Relaxed structures: ZrCoBi

In ZrCoBi, every Bi atom was replaced by P, As or Sb. Each began in the structure of ZrCoBi, and the atoms and the lattice relaxed within its symmetry.

ZrCoBi (F-43m), relaxed in LDA (GPAW):
{"group": "F-43m", "cell": {"a": 6.078}, "sites": [["Bi", "4b", 0, 0, 0.5], ["Co", "4c", 0.25, 0.25, 0.25], ["Zr", "4a", 0, 0, 0]]}
